Relaxed structures: Sn2BiSb3Te8

Biaxial strain was applied to Sn2BiSb3Te8 in the (100) plane. Positive strain is tensile. Indices refer to the conventional cell of the ordered crystal (Cm). On the hexagonal axes of the simpler crystal in which Sb and Bi aren't told apart, (100) is of the type {0001}. The atoms and the rest of the lattice relaxed, so that the only stress is the imposed one.

Sn2BiSb3Te8 (Cm), -1.5% biaxial strain in the (100) plane, relaxed in rev-vdW-DF2 (VASP):
{"group": "Cm", "cell": {"a": 28.274, "b": 4.321, "c": 7.493, "beta": 95.15}, "sites": [["Bi", "2a", 0.3605, 0, 0.7871], ["Sb", "2a", 0.1392, 0, 0.7132], ["Sb", "2a", 0.1401, 0.5, 0.214], ["Sb", "2a", 0.3594, 0.5, 0.2846], ["Sn", "2a", 0.0022, 0.5, 0.5009], ["Sn", "2a", 0.4995, 0.5, 0.9997], ["Te", "2a", 0.0686, 0.5, 0.8582], ["Te", "2a", 0.0689, 0, 0.3556], ["Te", "2a", 0.1996, 0, 0.0665], ["Te", "2a", 0.2001, 0.5, 0.5685], ["Te", "2a", 0.2978, 0.5, 0.9386], ["Te", "2a", 0.2987, 0, 0.4254], ["Te", "2a", 0.4322, 0, 0.147], ["Te", "2a", 0.4332, 0.5, 0.6405]]}

Sn2BiSb3Te8 (Cm), -0.75% biaxial strain in the (100) plane, relaxed in rev-vdW-DF2 (VASP):
{"group": "Cm", "cell": {"a": 28.04, "b": 4.353, "c": 7.55, "beta": 95.23}, "sites": [["Bi", "2a", 0.3603, 0, 0.7871], ["Sb", "2a", 0.1395, 0, 0.7133], ["Sb", "2a", 0.1402, 0.5, 0.214], ["Sb", "2a", 0.3592, 0.5, 0.2846], ["Sn", "2a", 0.0021, 0.5, 0.5008], ["Sn", "2a", 0.4996, 0.5, 0.9997], ["Te", "2a", 0.0687, 0.5, 0.858], ["Te", "2a", 0.0689, 0, 0.3557], ["Te", "2a", 0.1997, 0, 0.0667], ["Te", "2a", 0.2004, 0.5, 0.5684], ["Te", "2a", 0.2976, 0.5, 0.9387], ["Te", "2a", 0.2985, 0, 0.4253], ["Te", "2a", 0.4322, 0, 0.1468], ["Te", "2a", 0.433, 0.5, 0.6408]]}

Sn2BiSb3Te8 (Cm), +0.75% biaxial strain in the (100) plane, relaxed in rev-vdW-DF2 (VASP):
{"group": "Cm", "cell": {"a": 27.578, "b": 4.419, "c": 7.664, "beta": 95.4}, "sites": [["Bi", "2a", 0.3598, 0, 0.7868], ["Sb", "2a", 0.14, 0, 0.7136], ["Sb", "2a", 0.1405, 0.5, 0.2142], ["Sb", "2a", 0.3589, 0.5, 0.2843], ["Sn", "2a", 0.002, 0.5, 0.5007], ["Sn", "2a", 0.4998, 0.5, 0.9998], ["Te", "2a", 0.0689, 0.5, 0.8577], ["Te", "2a", 0.0691, 0, 0.3561], ["Te", "2a", 0.2001, 0, 0.067], ["Te", "2a", 0.2009, 0.5, 0.5685], ["Te", "2a", 0.2972, 0.5, 0.9387], ["Te", "2a", 0.2981, 0, 0.425], ["Te", "2a", 0.432, 0, 0.1464], ["Te", "2a", 0.4328, 0.5, 0.6413]]}

Sn2BiSb3Te8 (Cm), +1.5% biaxial strain in the (100) plane, relaxed in rev-vdW-DF2 (VASP):
{"group": "Cm", "cell": {"a": 27.346, "b": 4.452, "c": 7.721, "beta": 95.49}, "sites": [["Bi", "2a", 0.3596, 0, 0.7867], ["Sb", "2a", 0.1402, 0, 0.7137], ["Sb", "2a", 0.1406, 0.5, 0.2143], ["Sb", "2a", 0.3587, 0.5, 0.2841], ["Sn", "2a", 0.002, 0.5, 0.5007], ["Sn", "2a", 0.4998, 0.5, 0.9998], ["Te", "2a", 0.069, 0.5, 0.8574], ["Te", "2a", 0.0691, 0, 0.3563], ["Te", "2a", 0.2002, 0, 0.0672], ["Te", "2a", 0.201, 0.5, 0.5684], ["Te", "2a", 0.2971, 0.5, 0.9388], ["Te", "2a", 0.298, 0, 0.4247], ["Te", "2a", 0.4319, 0, 0.1461], ["Te", "2a", 0.4327, 0.5, 0.6417]]}

Sn2BiSb3Te8 (Cm), +1.5% biaxial strain in the (100) plane, other dimensions held, relaxed in rev-vdW-DF2 (VASP):
{"group": "Cm", "cell": {"a": 27.813, "b": 4.452, "c": 7.721, "beta": 95.39}, "sites": [["Bi", "2a", 0.3607, 0, 0.7872], ["Sb", "2a", 0.1391, 0, 0.7133], ["Sb", "2a", 0.1398, 0.5, 0.214], ["Sb", "2a", 0.3596, 0.5, 0.2842], ["Sn", "2a", 0.0021, 0.5, 0.5008], ["Sn", "2a", 0.4996, 0.5, 0.9995], ["Te", "2a", 0.0686, 0.5, 0.8571], ["Te", "2a", 0.0687, 0, 0.3566], ["Te", "2a", 0.1986, 0, 0.0669], ["Te", "2a", 0.1992, 0.5, 0.5677], ["Te", "2a", 0.2989, 0.5, 0.9396], ["Te", "2a", 0.2998, 0, 0.4251], ["Te", "2a", 0.4324, 0, 0.1459], ["Te", "2a", 0.4331, 0.5, 0.642]]}
